Relaxed structures: PdSbSe

In PdSbSe, every Sb atom was replaced by As, Nb or Bi. Each began in the structure of PdSbSe, and the atoms and the lattice relaxed within its symmetry.

PdNbSe (P213), relaxed in PBEsol (VASP):
{"group": "P2_13", "cell": {"a": 6.074}, "sites": [["Nb", "4a", 0.0441, 0.0441, 0.0441], ["Pd", "4a", 0.2336, 0.2664, 0.7336], ["Se", "4a", 0.2116, 0.7116, 0.7884]]}

PdNbSe (P213), held on the lattice of PdSbSe, relaxed in r2SCAN (VASP):
{"group": "P2_13", "cell": {"a": 6.389}, "sites": [["Nb", "4a", 0.0491, 0.0491, 0.0491], ["Pd", "4a", 0.2488, 0.2512, 0.7488], ["Se", "4a", 0.2128, 0.7128, 0.7872]]}

PdNbSe (P213), held on the lattice of PdSbSe, relaxed in PBEsol (VASP):
{"group": "P2_13", "cell": {"a": 6.312}, "sites": [["Nb", "4a", 0.0397, 0.0397, 0.0397], ["Pd", "4a", 0.2434, 0.2566, 0.7434], ["Se", "4a", 0.2188, 0.7188, 0.7812]]}
